Relaxed structures: BaTiO3

In strained BaTiO3, one Ti atom in 6 was replaced by Fe, Zr or Nb. All runs used one cell of 30 atoms, in which the atoms and the lattice normal to the strained plane relaxed.

BaTiO3 (Amm2), under +0.5% of biaxial strain in the (001) plane, relaxed in PBE (VASP):
{"group": "Amm2", "cell": {"a": 4.002, "b": 5.837, "c": 5.845}, "sites": [["Ba", "2a", 0, 0, 0.9922], ["O", "2a", 0, 0, 0.5153], ["O", "4e", 0.5, 0.2403, 0.2688], ["Ti", "2b", 0.5, 0, 0.4748]]}

Fe substituting for Ti in BaTiO3 (Amm2), under +0.5% of biaxial strain in the (001) plane, 1 in 6, spin-polarized, relaxed in PBE (VASP):
30
Lattice="4.002 -0.1284 5.8119 4.002 0.1284 -5.8119 0 8.6906 2.7132" pbc="T T T"
O 3.98 5.949 -3.063
Ba 3.975 2.895 -2.973
Ba 4.008 8.784 -3.047
O 4.051 0.077 -2.931
O 2.001 1.348 -1.623
O 6.003 1.552 -1.566
O 3.981 2.972 -0.185
Ti 6.003 2.819 -0.117
Ba 3.965 5.826 -0.123
Ti 6.003 8.631 -0.069
Fe 2.001 8.599 -0.047
Ti 2.001 2.904 0.067
O 6.003 1.623 1.206
O 2.001 1.53 1.272
O 2.001 4.325 1.276
O 6.003 4.438 1.302
O 2.001 7.239 1.315
O 6.003 7.365 1.252
O 4.024 5.821 2.748
Ba 4.029 2.767 2.838
Ti 6.003 5.59 2.754
Ba 3.996 8.655 2.765
O 3.953 -0.051 2.881
Ti 2.001 5.76 2.887
O 6.003 4.348 4.113
O 2.001 4.382 4.123
O 2.001 7.188 4.186
O 6.003 7.315 4.343
O 4.023 2.844 5.627
Ba 4.039 5.698 5.689

Zr substituting for Ti in BaTiO3 (Amm2), under +0.5% of biaxial strain in the (001) plane, 1 in 6, relaxed in PBE (VASP):
30
Lattice="4.002 0.0168 5.8832 4.002 -0.0168 -5.8832 0 8.7633 2.9666" pbc="T T T"
O 3.988 5.815 -3.004
Zr 2.001 0.004 -2.896
Ba 4.029 2.957 -2.886
Ti 6.003 -0.005 -2.758
O 6.003 1.392 -1.557
O 2.001 1.49 -1.5
O 4.023 2.927 -0.072
O 4.078 8.749 -0.09
Ba 0.022 0.007 0.029
Ba 3.98 0.007 0.029
Ti 2.001 2.883 0.14
Ti 6.003 2.96 0.127
Ba 4.01 5.798 0.064
O 2.001 1.518 1.369
O 6.003 1.518 1.361
O 2.001 4.307 1.351
O 6.003 4.33 1.374
O 6.003 7.343 1.403
O 2.001 7.263 1.471
O 4.016 5.832 2.879
Ba 3.975 2.974 2.997
Ti 6.003 5.837 3.09
Ti 2.001 5.885 3.08
O 2.001 4.42 4.323
O 6.003 4.462 4.303
O 2.001 7.223 4.321
O 6.003 7.262 4.323
O 3.981 2.944 5.811
O 3.926 8.765 5.793
Ba 3.994 5.815 5.947

Nb substituting for Ti in BaTiO3 (Amm2), under +0.5% of biaxial strain in the (001) plane, 1 in 6, relaxed in PBE (VASP):
30
Lattice="4.002 -0.0276 5.7608 4.002 0.0276 -5.7608 0 8.741 2.8391" pbc="T T T"
Ba 4.001 2.958 -2.917
O 4.008 5.858 -2.937
O 2.001 1.438 -1.483
O 6.003 1.47 -1.476
O 6.003 4.357 -1.467
Ti 6.003 2.963 -0.14
O 4.013 8.754 -0.065
Ba 3.999 0.003 -0.014
O 4.009 2.916 -0.045
Ba 4.003 5.802 -0.045
Ti 6.003 8.695 0.021
Ti 2.001 2.89 0.088
O 6.003 7.351 1.335
O 6.003 1.415 1.44
O 2.001 1.497 1.371
O 2.001 4.348 1.374
O 6.003 4.391 1.399
O 2.001 7.278 1.395
Nb 6.003 0.013 2.83
Ba 4.003 2.93 2.844
O 3.996 5.831 2.824
Ti 2.001 5.899 2.838
Ti 6.003 5.707 2.853
O 6.003 4.407 4.223
O 2.001 7.263 4.249
O 6.003 7.293 4.281
Ba 4.005 -0.025 5.746
O 3.995 2.889 5.716
Ba 4.001 5.774 5.716
O 3.991 8.726 5.696
